Ta2WVP4 (P3m1)

Ta2WVP4 was built from Ta2WMoP4 (P3m1; itself made from MoP by substitution) by replacing Mo by V.

Structure relaxed by PBEsol in the program VASP. Relaxed separately: the machine-learned potential SevenNet-l3i5.

Computing times, on virtual CPUs of a shared server
Method | k-points | One run
PBEsol (VASP) | 14×14×3 | 2.9 min on 2 CPUs
r2SCAN (VASP) | 14×14×3 | 7.7 min on 2 CPUs
SevenNet-l3i5 | n/a | under 1 s on 1 CPU
One run is the wall time to compute the 8-atom cell from scratch, at fixed geometry with those k-points, plus any analysis of its bands, orbitals and charges, which differs between methods.

The density of states is a broadened average over interpolated bands, and can be 20% or more from the value at the Fermi level itself. The formation energy's elemental references include orthorhombic P.

The crystal is trigonal (P3m1). Its primitive cell in extended XYZ format, in Å:
8
Lattice="3.2282 0 0 -1.6141 2.7957 0 0 0 12.9051" pbc="T T T"
P 0 1.864 1.593
P 0 1.864 4.955
P 0 1.864 8.149
P 0 1.864 11.123
V 0 0 9.63
Ta 0 0 12.817
Ta 0 0 3.268
W 0 0 6.538

At 0 K, SevenNet-l3i5 finds no imaginary vibration in a supercell of 32 atoms.

Formation energy (eV/atom): PBEsol gives −0.860, SevenNet-l3i5 gives −0.819
Volume per atom (Å³): PBEsol gives 14.56, SevenNet-l3i5 gives 15.11
Bulk modulus (GPa): SevenNet-l3i5 gives 215
Density of states at E_F (states/eV per atom): PBEsol gives 0.32

It has no band gap in PBEsol, and the states at the Fermi level are mainly V d, Ta d and W d.